Crystal record: HfSc2Pt2Ag3 (Amm2)

This crystal was modelled from Sc3Pt2Ag3 (P-62m) by replacing 33.3% of the Sc by Hf in an ordered pattern.

We optimised the atoms and lattice with plane-wave r2SCAN in our DFT code, keeping the symmetry. For comparison we relaxed it with the hybrid HSE06 (our DFT code), PBEsol (our DFT code) and the machine-learned potential MACE-MPA-0.

Computing times, on virtual CPUs of a shared AMD EPYC server
Method | k-points | One run
r2SCAN (our DFT code) | 6×6×11 | 2.5 min on 1 CPU
PBEsol (our DFT code) | 6×6×11 | 1.7 min on 1 CPU
r2SCAN+rVV10 (VASP) | 6×6×11 | not given
r2SCAN-L (VASP) | 6×6×11 | not given
HSE06 (our DFT code) | 5×5×9 | 1.7 min on 6 CPUs
MACE-MPA-0 | n/a | under 1 s on 1 CPU
One run is the wall time to compute the 8-atom cell from scratch, at fixed geometry with those k-points, plus any analysis of its bands, orbitals and charges, which differs between methods.

HSE06 tends to make a metal's bands too wide and its moments too large, so a GGA is often nearer to measurement. The density of states is a broadened average over interpolated bands, and can be 20% or more from the value at the Fermi level itself.

data_HfSc2Pt2Ag3
_symmetry_space_group_name_H-M 'Amm2'
_symmetry_Int_Tables_number 38
_cell_length_a 3.26
_cell_length_b 12.641
_cell_length_c 7.323
_cell_angle_alpha 90
_cell_angle_beta 90
_cell_angle_gamma 90
loop_
_atom_site_label
_atom_site_fract_x
_atom_site_fract_y
_atom_site_fract_z
Hf1 0 0 0.4169
Sc1 0 0.2909 0.2912
Ag1 0.5 0 0.7762
Ag2 0.5 0.1118 0.1124
Pt1 0.5 0.165 0.4999

At 0 K, PBEsol finds no imaginary vibration at the zone centre, though MACE-MPA-0 finds it unstable, with imaginary vibration in a supercell of 32 atoms (down to 45i cm⁻¹). Its r2SCAN energy of mixing from Sc3Pt2Ag3 and Hf3Pt2Ag3 in the P-62m structure is −5 meV/atom.

Property | r2SCAN | HSE06 | PBEsol | MACE-MPA-0
Formation energy (eV/atom) | −0.698 | −0.734 | −0.655 | −0.664
Volume per atom (Å³) | 18.86 | 19.10 | 18.36 | 19.40
Bulk modulus (GPa) | 116 | 109 | 122 | 87
Density of states within 0.4 eV of E_F (states/eV per atom) | 0.54 | 0.44 | 0.58 | n/a
Shear modulus (GPa) | 48 | 49 | 52 | 36
Debye temperature from elasticity (K) | 265 | 267 | 272 | 229

It has no band gap in r2SCAN. It has none in HSE06 either.